Hexagonal Ti6BSn2 from first principles

The starting structure is that of Ni6BSi2 (P-62m), with Si replaced by Sn and Ni replaced by Ti.

How was it computed?
We optimised the atoms and lattice with plane-wave PBE in VASP, keeping the symmetry. We then ran LAK (VASP) on the result. For comparison we relaxed it with the machine-learned potential PET-OMat-S.

Computing times, on virtual CPUs of a shared server
Method | k-points | One run
PBE (VASP) | 6×6×10 | 3.2 min on 2 CPUs
LAK (VASP) | 6×6×10 | 9.1 min on 4 CPUs
PET-OMat-S | n/a | under 1 s on 1 CPU
One run is the wall time to compute the 9-atom cell from scratch, at fixed geometry with those k-points, plus any analysis of its bands, orbitals and charges, which differs between methods.

The density of states is a broadened average over interpolated bands, and can be 20% or more from the value at the Fermi level itself.

Where are the atoms?
data_Ti6BSn2
_symmetry_space_group_name_H-M 'P-62m'
_symmetry_Int_Tables_number 189
_cell_length_a 7.162
_cell_length_b 7.162
_cell_length_c 3.444
_cell_angle_alpha 90
_cell_angle_beta 90
_cell_angle_gamma 120
loop_
_atom_site_label
_atom_site_fract_x
_atom_site_fract_y
_atom_site_fract_z
B1 0 0 0.5
Ti1 0 0.7778 0
Ti2 0 0.3661 0.5
Sn1 0.3333 0.6667 0

What does the calculation predict?
Method | Formation energy (eV/atom) | Volume per atom (Å³) | Bulk modulus (GPa) | Density of states at E_F (states/eV per atom)
PBE | −0.423 | 17.00 | n/a | 0.67
PET-OMat-S | −0.417 | 17.01 | 115 | n/a
LAK | n/a | n/a | n/a | 0.60

It has no band gap in PBE, and the states at the Fermi level are mainly Ti d.

What is known of its stability?
At 0 K, PET-OMat-S finds no imaginary vibration in a supercell of 36 atoms.